Relaxed structures: MgCdSi2As4

Superlattices of MgCdSi2As4 and MgCdSi2P4 were built with (001) interfaces. Each has n planes of As and then n of P, and n was varied. Each stands free: its atoms and lattice relaxed, so the two kinds of layer share one in-plane lattice. The two pure crystals are given unstrained, in the same structure.

MgCdSi2As4 (I-4), relaxed in PBEsol (GPAW):
{"group": "I-4", "cell": {"a": 5.896, "c": 10.833}, "sites": [["As", "8g", 0.214, 0.2522, 0.8765], ["Cd", "2c", 0, 0.5, 0.25], ["Mg", "2b", 0, 0, 0.5], ["Si", "2a", 0, 0, 0], ["Si", "2d", 0, 0.5, 0.75]]}

MgCdSi2As2P2 (C2), 1 + 1 superlattice, relaxed in PBEsol (GPAW):
{"group": "C2", "cell": {"a": 8.15, "b": 10.592, "c": 5.732, "beta": 134.32}, "sites": [["As", "4c", 0.2466, 0.376, 0.9647], ["Cd", "2b", 0, 0.7417, 0.5], ["Mg", "2a", 0, 0.5109, 0], ["P", "4c", 0.2047, 0.1231, 0.4556], ["Si", "2a", 0, 0.0033, 0], ["Si", "2b", 0, 0.2458, 0.5]]}

MgCdSi2As2P2 (P-4), 2 + 2 superlattice, relaxed in PBEsol (GPAW):
{"group": "P-4", "cell": {"a": 5.785, "c": 10.585}, "sites": [["As", "4h", 0.2164, 0.7489, 0.8704], ["Cd", "2g", 0, 0.5, 0.2652], ["Mg", "1b", 0, 0, 0.5], ["Mg", "1c", 0.5, 0.5, 0], ["P", "4h", 0.2471, 0.2943, 0.6176], ["Si", "1a", 0, 0, 0], ["Si", "1d", 0.5, 0.5, 0.5], ["Si", "2g", 0, 0.5, 0.7398]]}
